Relaxed structures: CaAu2GaGe

Films of CaAu2GaGe with (100) faces were cut to different thicknesses. Each has the bulk's composition, and bare surfaces. Indices refer to the conventional cell of the ordered crystal (P4/nmm). The in-plane lattice was held at the bulk's, and all atoms relaxed.

CaAu2GaGe (P4/nmm), relaxed in r2SCAN:
{"group": "P4/nmm", "origin": 2, "cell": {"a": 4.319, "c": 10.874}, "sites": [["Au", "2a", 0.25, 0.75, 0], ["Au", "2c", 0.25, 0.25, 0.3669], ["Ca", "2c", 0.25, 0.25, 0.7577], ["Ga", "2b", 0.25, 0.75, 0.5], ["Ge", "2c", 0.25, 0.25, 0.1369]]}

CaAu2GaGe (P4/nmm), relaxed in PBEsol:
{"group": "P4/nmm", "origin": 2, "cell": {"a": 4.286, "c": 10.852}, "sites": [["Au", "2a", 0.25, 0.75, 0], ["Au", "2c", 0.25, 0.25, 0.3659], ["Ca", "2c", 0.25, 0.25, 0.7577], ["Ga", "2b", 0.25, 0.75, 0.5], ["Ge", "2c", 0.25, 0.25, 0.1367]]}

CaAu2GaGe (P4/nmm), relaxed in r2SCAN+SOC:
{"group": "P4/nmm", "origin": 2, "cell": {"a": 4.308, "c": 10.843}, "sites": [["Au", "2a", 0.25, 0.75, 0], ["Au", "2c", 0.25, 0.25, 0.3666], ["Ca", "2c", 0.25, 0.25, 0.757], ["Ga", "2b", 0.25, 0.75, 0.5], ["Ge", "2c", 0.25, 0.25, 0.1368]]}

The (100) surface of CaAu2GaGe (P4/nmm), 4.3 Å film, relaxed in r2SCAN:
10
Lattice="4.3193 0 0 0 10.8734 0 0 0 15.143" pbc="T T F"
Ge 0 1.226 6.233
Au 2.16 0.028 6.395
Ca 0 8.773 6.52
Ga 2.16 4.936 6.96
Au 0 3.566 7.173
Au 2.16 7.307 7.97
Ga 0 5.937 8.183
Ca 2.16 2.101 8.623
Au 0 10.845 8.748
Ge 2.16 9.648 8.91

The (100) surface of CaAu2GaGe (P4/nmm), 4.3 Å film, relaxed in PBEsol:
10
Lattice="4.2856 0 0 0 10.8522 0 0 0 15.143" pbc="T T F"
Ge 0 1.239 6.221
Au 2.143 0.003 6.491
Ca 0 8.75 6.453
Ga 2.143 4.898 6.964
Au 0 3.547 7.227
Au 2.143 7.306 7.916
Ga 0 5.954 8.179
Ca 2.143 2.102 8.69
Au 0 10.849 8.652
Ge 2.143 9.613 8.922

The (100) surface of CaAu2GaGe (P4/nmm), 6.4 Å film, relaxed in r2SCAN:
15
Lattice="4.3193 0 0 0 10.8734 0 0 0 17.286" pbc="T T F"
Ge 0 1.31 6.225
Au 2.16 0.028 6.409
Au 0 3.815 6.747
Ga 2.16 5.313 6.689
Ca 0 8.424 6.724
Au 0 0.188 8.643
Ca 2.16 2.486 8.643
Ga 0 5.596 8.643
Au 2.16 7.04 8.643
Ge 2.16 9.544 8.643
Au 0 3.815 10.539
Ga 2.16 5.313 10.597
Ca 0 8.424 10.562
Au 2.16 0.028 10.877
Ge 0 1.31 11.061

The (100) surface of CaAu2GaGe (P4/nmm), 6.4 Å film, relaxed in PBEsol:
15
Lattice="4.2856 0 0 0 10.8522 0 0 0 17.286" pbc="T T F"
Ge 0 1.316 6.227
Au 2.143 0.023 6.425
Ga 2.143 5.28 6.715
Ca 0 8.424 6.738
Au 0 3.798 6.77
Au 0 0.191 8.643
Ca 2.143 2.461 8.643
Ga 0 5.598 8.643
Au 2.143 7.045 8.643
Ge 2.143 9.538 8.643
Au 0 3.798 10.516
Ca 0 8.424 10.548
Ga 2.143 5.28 10.571
Au 2.143 0.023 10.861
Ge 0 1.316 11.059

The (100) surface of CaAu2GaGe (P4/nmm), 8.6 Å film, relaxed in r2SCAN:
20
Lattice="4.3193 0 0 0 10.8734 0 0 0 19.429" pbc="T T F"
Ge 0 1.256 5.977
Au 2.16 0.05 6.459
Ga 2.16 5.128 6.641
Ca 0 8.419 6.715
Au 0 3.649 6.88
Au 0 0.161 8.453
Au 2.16 6.967 8.464
Ge 2.16 9.506 8.664
Ca 2.16 2.497 8.752
Ga 0 5.439 8.768
Ga 2.16 5.435 10.661
Ca 0 8.376 10.677
Ge 0 1.367 10.765
Au 0 3.906 10.965
Au 2.16 10.712 10.976
Au 2.16 7.224 12.549
Ca 2.16 2.454 12.714
Ga 0 5.746 12.788
Au 0 10.823 12.97
Ge 2.16 9.617 13.452

The (100) surface of CaAu2GaGe (P4/nmm), 8.6 Å film, relaxed in PBEsol:
20
Lattice="4.2856 0 0 0 10.8522 0 0 0 19.429" pbc="T T F"
Ge 0 1.25 5.992
Au 2.143 0.036 6.48
Ga 2.143 5.102 6.675
Ca 0 8.411 6.734
Au 0 3.623 6.897
Au 0 0.156 8.467
Au 2.143 6.962 8.471
Ge 2.143 9.487 8.676
Ca 2.143 2.489 8.762
Ga 0 5.427 8.766
Ga 2.143 5.426 10.663
Ca 0 8.363 10.667
Ge 0 1.365 10.753
Au 0 3.89 10.958
Au 2.143 10.696 10.962
Au 2.143 7.23 12.532
Ca 2.143 2.441 12.695
Ga 0 5.75 12.754
Au 0 10.816 12.949
Ge 2.143 9.602 13.437

The (100) surface of CaAu2GaGe (P4/nmm), 8.6 Å film, relaxed in r2SCAN+SOC:
20
Lattice="4.3075 0 0 0 10.8441 0 0 0 19.429" pbc="T T F"
Ge 0 1.286 6.033
Au 2.154 0.064 6.506
Ga 2.154 5.163 6.588
Ca 0 8.351 6.738
Au 0 3.715 6.808
Au 0 0.133 8.468
Au 2.154 6.93 8.497
Ca 2.154 2.517 8.701
Ge 2.154 9.46 8.683
Ga 0 5.416 8.752
Ge 0 1.384 10.746
Ga 2.154 5.428 10.677
Ca 0 8.327 10.728
Au 0 3.914 10.932
Au 2.154 10.711 10.961
Au 2.154 7.129 12.621
Ca 2.154 2.493 12.691
Ga 0 5.681 12.842
Au 0 10.78 12.923
Ge 2.154 9.558 13.396
